Relaxed structures: Sr2HfS4

A uniaxial stress strained Sr2HfS4 along [010]. Positive strain is tensile. Indices refer to the conventional cell of the ordered crystal (Pbam). The atoms and the rest of the lattice relaxed, so that the only stress is the imposed one.

Sr2HfS4 (Pbam), -1% uniaxial strain along [010], relaxed in r2SCAN:
{"group": "Pbam", "cell": {"a": 7.365, "b": 11.824, "c": 4.002}, "sites": [["Hf", "2b", 0, 0, 0.5], ["S", "4g", 0.2193, 0.0503, 0], ["S", "4h", 0.1227, 0.8029, 0.5], ["Sr", "4g", 0.0906, 0.3183, 0]]}

Sr2HfS4 (Pbam), -1% uniaxial strain along [010], relaxed in PBEsol:
{"group": "Pbam", "cell": {"a": 7.307, "b": 11.59, "c": 3.964}, "sites": [["Hf", "2b", 0, 0, 0.5], ["S", "4g", 0.2192, 0.0516, 0], ["S", "4h", 0.1234, 0.8001, 0.5], ["Sr", "4g", 0.0923, 0.3185, 0]]}

Sr2HfS4 (Pbam), -0.5% uniaxial strain along [010], relaxed in r2SCAN:
{"group": "Pbam", "cell": {"a": 7.352, "b": 11.883, "c": 3.997}, "sites": [["Hf", "2b", 0, 0, 0.5], ["S", "4g", 0.2198, 0.0501, 0], ["S", "4h", 0.1226, 0.8035, 0.5], ["Sr", "4g", 0.0899, 0.3186, 0]]}

Sr2HfS4 (Pbam), -0.5% uniaxial strain along [010], relaxed in PBEsol:
{"group": "Pbam", "cell": {"a": 7.294, "b": 11.649, "c": 3.959}, "sites": [["Hf", "2b", 0, 0, 0.5], ["S", "4g", 0.2198, 0.0514, 0], ["S", "4h", 0.1232, 0.8008, 0.5], ["Sr", "4g", 0.0917, 0.3187, 0]]}

Sr2HfS4 (Pbam), +0.5% uniaxial strain along [010], relaxed in r2SCAN:
{"group": "Pbam", "cell": {"a": 7.324, "b": 12.003, "c": 3.987}, "sites": [["Hf", "2b", 0, 0, 0.5], ["S", "4g", 0.221, 0.0493, 0], ["S", "4h", 0.122, 0.8048, 0.5], ["Sr", "4g", 0.0887, 0.3191, 0]]}

Sr2HfS4 (Pbam), +0.5% uniaxial strain along [010], relaxed in PBEsol:
{"group": "Pbam", "cell": {"a": 7.267, "b": 11.766, "c": 3.95}, "sites": [["Hf", "2b", 0, 0, 0.5], ["S", "4g", 0.2209, 0.0507, 0], ["S", "4h", 0.1225, 0.8021, 0.5], ["Sr", "4g", 0.0908, 0.3191, 0]]}

Sr2HfS4 (Pbam), +1% uniaxial strain along [010], relaxed in r2SCAN:
{"group": "Pbam", "cell": {"a": 7.311, "b": 12.062, "c": 3.982}, "sites": [["Hf", "2b", 0, 0, 0.5], ["S", "4g", 0.2215, 0.049, 0], ["S", "4h", 0.1219, 0.8054, 0.5], ["Sr", "4g", 0.0879, 0.3195, 0]]}

Sr2HfS4 (Pbam), +1% uniaxial strain along [010], relaxed in PBEsol:
{"group": "Pbam", "cell": {"a": 7.254, "b": 11.824, "c": 3.945}, "sites": [["Hf", "2b", 0, 0, 0.5], ["S", "4g", 0.2215, 0.0503, 0], ["S", "4h", 0.1221, 0.8028, 0.5], ["Sr", "4g", 0.0904, 0.3193, 0]]}

Sr2HfS4 (Pbam), +1% uniaxial strain along [010], other dimensions held, relaxed in r2SCAN:
{"group": "Pbam", "cell": {"a": 7.338, "b": 12.062, "c": 3.992}, "sites": [["Hf", "2b", 0, 0, 0.5], ["S", "4g", 0.2209, 0.0489, 0], ["S", "4h", 0.1214, 0.8053, 0.5], ["Sr", "4g", 0.089, 0.3188, 0]]}

Sr2HfS4 (Pbam), +1% uniaxial strain along [010], other dimensions held, relaxed in PBEsol:
{"group": "Pbam", "cell": {"a": 7.28, "b": 11.824, "c": 3.955}, "sites": [["Hf", "2b", 0, 0, 0.5], ["S", "4g", 0.2208, 0.0503, 0], ["S", "4h", 0.1221, 0.8027, 0.5], ["Sr", "4g", 0.0907, 0.319, 0]]}
